Orthorhombic V5Zn from first principles

This crystal was built from V5Al (Cmmm) by replacing Al by Zn.

Method
The DFT code relaxed the cell in r2SCAN, with the DFT code's soft PAW datasets, plane waves to 500 eV, Gaussian smearing of 0.1 eV. A copy was also relaxed with the hybrid HSE06, PBEsol and the machine-learned potential PET-MAD-S 1.6.

Computing times, on virtual CPUs of a shared AMD EPYC server
Method | k-points | One run
r2SCAN | 9×9×12 | 55 s on 1 CPU
PBEsol | 9×9×12 | 39 s on 1 CPU
r2SCAN+D3(BJ)-ATM | 9×9×12 | 37 s on 1 CPU
HSE06 | 7×7×10 | 39 s on 4 CPUs
PET-MAD-S 1.6 | n/a | under 1 s on 1 CPU
One run is the wall time to compute the 6-atom cell from scratch, at fixed geometry with those k-points, plus any analysis of its bands, orbitals and charges, which differs between methods.

HSE06 tends to make a metal's bands too wide and its moments too large, so a GGA is often nearer to measurement. The density of states is a broadened average over interpolated bands, and can be 20% or more from the value at the Fermi level itself.

Structure
The crystal is orthorhombic (Cmmm). Its primitive cell in fractional coordinates:
a, b, c = 6.438, 6.438, 3.048 Å; α, β, γ = 90°, 90°, 140.79°
Zn 0.5 0.5 0.5
V 0 0 0
V 0.6775 0.3225 0
V 0.3225 0.6775 0
V 0.8369 0.1631 0.5
V 0.1631 0.8369 0.5

Properties
Property | r2SCAN | HSE06 | PBEsol | PET-MAD-S 1.6
Formation energy (eV/atom) | −0.001 | −0.015 | 0.012 | 0.005
Volume per atom (Å³) | 13.31 | 13.25 | 12.99 | 13.32
Bulk modulus (GPa) | n/a | 180 | 180 | 147
Density of states at E_F (states/eV per atom) | 1.02 | 0.59 | 1.14 | n/a
Shear modulus (GPa) | n/a | 58 | 55 | 42
Debye temperature from elasticity (K) | n/a | 418 | 404 | 358
Highest phonon at Γ (cm⁻¹) | 308 | 322 | 301 | 301

It has no band gap in r2SCAN, and the states at the Fermi level are mainly V d. It has none in HSE06 either.

Stability
At 0 K, r2SCAN finds no imaginary vibration at the zone centre.